Cubic V3InN from first principles

V3InN was built from Ti3InN (Pm-3m) by replacing Ti by V.

Method
Structure relaxed by r2SCAN in the program VASP. Also run on that structure: RPA@r2SCAN (VASP). Relaxed separately: PBEsol (VASP) and the machine-learned potential PET-OMAD-S.

Computing times, on virtual CPUs of a shared AMD EPYC server
Method | k-points | One run
r2SCAN (VASP) | 9×9×9 | not given
PBEsol (VASP) | 9×9×9 | not given
MS2 (GPAW) | 9×9×9 | 5.6 min on 2 CPUs
RPA@r2SCAN (VASP) | n/a | not given
PET-OMAD-S | n/a | under 1 s on 1 CPU
PBEsol+DMFT (w2dynamics) | 16×16×16 | not given
One run is the wall time to compute the 5-atom cell from scratch, at fixed geometry with those k-points, plus any analysis of its bands, orbitals and charges, which differs between methods. The RPA's time for a cell covers about twenty starts of its program, on the primitive cell and several k-meshes, which count as one run. DMFT's k-points and times are for primitive cells, which can have fewer atoms, and one run covers its bands and all the iterations of its loop.

The RPA's numerical error is about 5 meV per atom in a crystal with a clear gap and 15 in one without, or at times three times that, so it doesn't resolve smaller differences. Optical values are for the mean permittivity over polarisations, from direct transitions, broadened by 0.1 eV or more, and lack excitons, local fields and phonons. They have a k-mesh of their own (22×22×22), which can leave them a few per cent off. Free electrons have Gaussian fillings of 0.2 eV here, and an assumed damping of 0.1 eV. In tests on known metals, the reflectance of orange or red light was typically 5 points off, but up to 30 in coloured ones such as copper and gold. In tests on known crystals, the index and extinction at 193 nm were typically 0.1 off, and at times 0.6.

Structure
data_V3InN
_symmetry_space_group_name_H-M 'Pm-3m'
_symmetry_Int_Tables_number 221
_cell_length_a 4.013
_cell_length_b 4.013
_cell_length_c 4.013
_cell_angle_alpha 90
_cell_angle_beta 90
_cell_angle_gamma 90
loop_
_atom_site_label
_atom_site_fract_x
_atom_site_fract_y
_atom_site_fract_z
N1 0.5 0.5 0.5
V1 0 0.5 0.5
In1 0 0 0

Properties
Formation energy (eV/atom): r2SCAN gives −0.525, PBEsol gives −0.557, RPA@r2SCAN gives −0.490, PET-OMAD-S gives −0.626
Volume per atom (Å³): r2SCAN gives 12.92, PBEsol gives 12.64, PET-OMAD-S gives 12.53
Reflectance at 589 nm (%): r2SCAN gives 58.5, PBEsol gives 56.6
Refractive index at 589 nm: r2SCAN gives 3.58, PBEsol gives 3.42
Extinction coefficient at 193 nm: r2SCAN gives 2.87, PBEsol gives 2.91
Bulk modulus (GPa): PET-OMAD-S gives 192

It has no band gap in r2SCAN, and the states at the Fermi level are mainly V d. Dynamical mean-field theory (PBEsol+DMFT in w2dynamics; U = 5.8 eV and J = 0.64 eV on V d; a static U of 6 eV on N p) describes the paramagnet at 600 K. Such results depend on U and J, and some true Mott insulators stay metals. The paramagnet is a Fermi liquid. It has a mass enhancement of 1.6 and no large unscreened d moment.

Stability
At 0 K, PET-OMAD-S finds no imaginary vibration in a supercell of 40 atoms.